Monoclinic TaPt3S6Se2 from first principles

The starting structure is that of PtS2 (P-3m1), with 1/4 of the Pt replaced by Ta and 1/4 of the S replaced by Se in one ordered arrangement.

VASP relaxed the cell in PBE+D3(BJ), with PBE PAW potentials (S, Se, Ta_pv, Pt), a 450 eV cutoff, Gaussian smearing of 0.1 eV.

Computing times, on virtual CPUs of a shared server
Method | k-points | One run
PBE+D3(BJ) (VASP) | 7×10×3 | 4.3 min on 2 CPUs
One run is the wall time to compute the 12-atom cell from scratch, at fixed geometry with those k-points, plus any analysis of its bands, orbitals and charges, which differs between methods.

A machine-learned potential finds that this structure, once disturbed, distorts and gains at least 19 meV per atom. The density of states is a broadened average over interpolated bands, and can be 20% or more from the value at the Fermi level itself. The orbitals' densities at the program's own Fermi level add up to more than the PBE+D3(BJ) density of states. Two such values in three are over 10% too low, and some by half. The formation energy's elemental references include the S8 molecule. A review of the runs doubts the density of states, as the average over energy may be far from the value at the Fermi level itself, and can even change the other way.

Monoclinic, P2/m (No. 10), with a = 5.224 Å, b = 3.562 Å, c = 12.202 Å, β = 90.2°
S 2n (0.735, 1/2, 0.1650), 2n (0.219, 1/2, 0.3293), 2m (0.274, 0, 0.0796)
Se 2m (0.274, 0, 0.5857)
Ta 1b (0, 1/2, 0)
Pt 2m (0.009, 0, 0.7589), 1f (0, 1/2, 1/2)

Property | PBE+D3(BJ)
Formation energy (eV/atom) | −0.538
Volume per atom (Å³) | 18.92
Density of states within 0.4 eV of E_F (states/eV per atom) | 0.33

It has no band gap in PBE+D3(BJ), and the states at the Fermi level are mainly Pt d and Ta d.